Relaxed structures: LaNi2Zn

Biaxial strain was applied to LaNi2Zn in the (0001) plane. Positive strain is tensile. Indices refer to the conventional cell of the ordered crystal (P63/mmc). The atoms and the rest of the lattice relaxed, so that the only stress is the imposed one.

LaNi2Zn (P63/mmc), relaxed in PBEsol (VASP):
{"group": "P6_3/mmc", "cell": {"a": 5.194, "c": 16.16}, "sites": [["La", "2d", "1/3", "2/3", 0.75], ["La", "4f", "1/3", "2/3", 0.5466], ["Ni", "12k", 0.1671, 0.3342, 0.1274], ["Zn", "2a", 0, 0, 0], ["Zn", "2b", 0, 0, 0.25], ["Zn", "2c", "1/3", "2/3", 0.25]]}

LaNi2Zn (P63/mmc), -2.4% biaxial strain in the (0001) plane, relaxed in PBEsol (VASP):
{"group": "P6_3/mmc", "cell": {"a": 5.069, "c": 16.536}, "sites": [["La", "2d", "1/3", "2/3", 0.75], ["La", "4f", "1/3", "2/3", 0.5489], ["Ni", "12k", 0.1668, 0.3336, 0.1281], ["Zn", "2a", 0, 0, 0], ["Zn", "2b", 0, 0, 0.25], ["Zn", "2c", "1/3", "2/3", 0.25]]}

LaNi2Zn (P63/mmc), -1.2% biaxial strain in the (0001) plane, relaxed in PBEsol (VASP):
{"group": "P6_3/mmc", "cell": {"a": 5.132, "c": 16.355}, "sites": [["La", "2d", "1/3", "2/3", 0.75], ["La", "4f", "1/3", "2/3", 0.548], ["Ni", "12k", 0.167, 0.3339, 0.1277], ["Zn", "2a", 0, 0, 0], ["Zn", "2b", 0, 0, 0.25], ["Zn", "2c", "1/3", "2/3", 0.25]]}

LaNi2Zn (P63/mmc), +1.2% biaxial strain in the (0001) plane, relaxed in PBEsol (VASP):
{"group": "P6_3/mmc", "cell": {"a": 5.256, "c": 15.967}, "sites": [["La", "2d", "1/3", "2/3", 0.75], ["La", "4f", "1/3", "2/3", 0.5449], ["Ni", "12k", 0.1673, 0.3345, 0.1272], ["Zn", "2a", 0, 0, 0], ["Zn", "2b", 0, 0, 0.25], ["Zn", "2c", "1/3", "2/3", 0.25]]}

LaNi2Zn (P63/mmc), +2.4% biaxial strain in the (0001) plane, relaxed in PBEsol (VASP):
{"group": "P6_3/mmc", "cell": {"a": 5.319, "c": 15.772}, "sites": [["La", "2d", "1/3", "2/3", 0.75], ["La", "4f", "1/3", "2/3", 0.5431], ["Ni", "12k", 0.1674, 0.3347, 0.1271], ["Zn", "2a", 0, 0, 0], ["Zn", "2b", 0, 0, 0.25], ["Zn", "2c", "1/3", "2/3", 0.25]]}

LaNi2Zn (P63/mmc), +2.4% biaxial strain in the (0001) plane, other dimensions held, relaxed in PBEsol (VASP):
{"group": "P6_3/mmc", "cell": {"a": 5.319, "c": 16.162}, "sites": [["La", "2d", "1/3", "2/3", 0.75], ["La", "4f", "1/3", "2/3", 0.545], ["Ni", "12k", 0.167, 0.3341, 0.1276], ["Zn", "2a", 0, 0, 0], ["Zn", "2b", 0, 0, 0.25], ["Zn", "2c", "1/3", "2/3", 0.25]]}
